Crystal record: Fe3Ni3P4Cl4 (Imm2)

The starting structure is that of Co3O4 (Fd-3m), with O replaced by equal parts of P and Cl and Co replaced by equal parts of Fe and Ni in one ordered arrangement.

How was it computed?
We optimised the atoms and lattice with plane-wave PBE, keeping the symmetry.

Computing times, on virtual CPUs of a shared Intel Xeon (Granite Rapids) server
Method | k-points | One run
PBE | 6×6×6 | 1.7 min on 16 CPUs
One run is the wall time to compute the 14-atom cell from scratch, at fixed geometry with those k-points, plus any analysis of its bands, orbitals and charges, which differs between methods.

A machine-learned potential finds that this structure, once disturbed, distorts and gains at least 134 meV per atom. The density of states is a broadened average over interpolated bands, and can be 20% or more from the value at the Fermi level itself. The formation energy's elemental references include orthorhombic P. Bulk Fe3Ni3P4Cl4 was computed with parallel spins. At its relaxed geometry under PBE, one antiparallel start ends about 30 meV per magnetic atom lower, so the moment, gap and stability given are not the ground state's.

Where are the atoms?
The crystal is orthorhombic (Imm2). Its primitive cell in fractional coordinates:
a, b, c = 7.128, 7.128, 7.128 Å; α, β, γ = 127.03°, 127.08°, 78.16°
P 0.5962 0.3927 0.7965
P 0.5962 0.7997 0.2035
P 0.1783 0.4496 0.2713
P 0.1783 0.9069 0.7287
Cl 0.1535 0.9003 0.2531
Cl 0.1054 0.3616 0.7438
Cl 0.6472 0.9003 0.7469
Cl 0.6178 0.3616 0.2562
Fe 0.3814 0.1366 0.7551
Fe 0.3814 0.6263 0.2449
Fe 0.0562 0.0562 0
Ni 0.8776 0.5804 0.2972
Ni 0.2832 0.5804 0.7028
Ni 0.6974 0.1974 0.5

What does the calculation predict?
Method | Formation energy (eV/atom) | Spin moment per atom (μB) | Volume per atom (Å³) | Density of states within 0.4 eV of E_F (states/eV per atom)
PBE | −0.168 | 0.17 | 15.96 | 0.75

It has no band gap in PBE, and the states at the Fermi level are mainly Fe d and Ni d. r2SCAN+rVV10 in a DFT program has no result, as it didn't converge within the allowed steps. The machine-learned potential SevenNet-0 has no result, as it relaxes the parent to another structure.